Relaxed structures: VWSi4

A uniaxial stress strained VWSi4 along [010]. Positive strain is tensile. Indices refer to the conventional cell of the ordered crystal (C2/m). On the tetragonal axes of the simpler crystal in which V and W aren't told apart, [010] is of the type <100>. The atoms and the rest of the lattice relaxed, so that the only stress is the imposed one.

VWSi4 (C2/m), relaxed in LAK (VASP):
{"group": "C2/m", "cell": {"a": 8.414, "b": 3.184, "c": 6.339, "beta": 112.11}, "sites": [["Si", "4i", 0.1645, 0.5, 0.3262], ["Si", "4i", 0.1664, 0.5, 0.8391], ["V", "2a", 0, 0, 0], ["W", "2c", 0, 0, 0.5]]}

VWSi4 (C2/m), +1% uniaxial strain along [010], relaxed in r2SCAN (VASP):
{"group": "C2/m", "cell": {"a": 8.382, "b": 3.208, "c": 6.292, "beta": 112.02}, "sites": [["Si", "4i", 0.164, 0.5, 0.3254], ["Si", "4i", 0.1659, 0.5, 0.8392], ["V", "2a", 0, 0, 0], ["W", "2c", 0, 0, 0.5]]}

VWSi4 (C2/m), +1% uniaxial strain along [010], relaxed in PBEsol (Quantum ESPRESSO):
{"group": "C2/m", "cell": {"a": 8.385, "b": 3.197, "c": 6.271, "beta": 111.93}, "sites": [["Si", "4i", 0.1641, 0.5, 0.3254], ["Si", "4i", 0.1659, 0.5, 0.8393], ["V", "2a", 0, 0, 0], ["W", "2c", 0, 0, 0.5]]}

VWSi4 (C2/m), +2% uniaxial strain along [010], relaxed in r2SCAN (VASP):
{"group": "C2/m", "cell": {"a": 8.37, "b": 3.24, "c": 6.263, "beta": 111.95}, "sites": [["Si", "4i", 0.1638, 0.5, 0.3253], ["Si", "4i", 0.1659, 0.5, 0.8391], ["V", "2a", 0, 0, 0], ["W", "2c", 0, 0, 0.5]]}

VWSi4 (C2/m), +2% uniaxial strain along [010], relaxed in PBEsol (Quantum ESPRESSO):
{"group": "C2/m", "cell": {"a": 8.373, "b": 3.228, "c": 6.241, "beta": 111.86}, "sites": [["Si", "4i", 0.164, 0.5, 0.3254], ["Si", "4i", 0.1659, 0.5, 0.8392], ["V", "2a", 0, 0, 0], ["W", "2c", 0, 0, 0.5]]}

VWSi4 (C2/m), +3% uniaxial strain along [010], relaxed in r2SCAN (VASP):
{"group": "C2/m", "cell": {"a": 8.359, "b": 3.271, "c": 6.235, "beta": 111.87}, "sites": [["Si", "4i", 0.1636, 0.5, 0.3252], ["Si", "4i", 0.1659, 0.5, 0.839], ["V", "2a", 0, 0, 0], ["W", "2c", 0, 0, 0.5]]}

VWSi4 (C2/m), +3% uniaxial strain along [010], relaxed in PBEsol (Quantum ESPRESSO):
{"group": "C2/m", "cell": {"a": 8.361, "b": 3.26, "c": 6.213, "beta": 111.78}, "sites": [["Si", "4i", 0.1638, 0.5, 0.3253], ["Si", "4i", 0.1659, 0.5, 0.8391], ["V", "2a", 0, 0, 0], ["W", "2c", 0, 0, 0.5]]}

VWSi4 (C2/m), +3% uniaxial strain along [010], relaxed in LAK (VASP):
{"group": "C2/m", "cell": {"a": 8.377, "b": 3.279, "c": 6.252, "beta": 111.9}, "sites": [["Si", "4i", 0.164, 0.5, 0.326], ["Si", "4i", 0.1664, 0.5, 0.8389], ["V", "2a", 0, 0, 0], ["W", "2c", 0, 0, 0.5]]}

VWSi4 (C2/m), +3% uniaxial strain along [010], other dimensions held, relaxed in r2SCAN (VASP):
{"group": "C2/m", "cell": {"a": 8.396, "b": 3.271, "c": 6.319, "beta": 112.09}, "sites": [["Si", "4i", 0.1634, 0.5, 0.3257], ["Si", "4i", 0.1659, 0.5, 0.8386], ["V", "2a", 0, 0, 0], ["W", "2c", 0, 0, 0.5]]}

VWSi4 (C2/m), +3% uniaxial strain along [010], other dimensions held, relaxed in PBEsol (Quantum ESPRESSO):
{"group": "C2/m", "cell": {"a": 8.398, "b": 3.26, "c": 6.299, "beta": 112.0}, "sites": [["Si", "4i", 0.1636, 0.5, 0.3257], ["Si", "4i", 0.1659, 0.5, 0.8387], ["V", "2a", 0, 0, 0], ["W", "2c", 0, 0, 0.5]]}
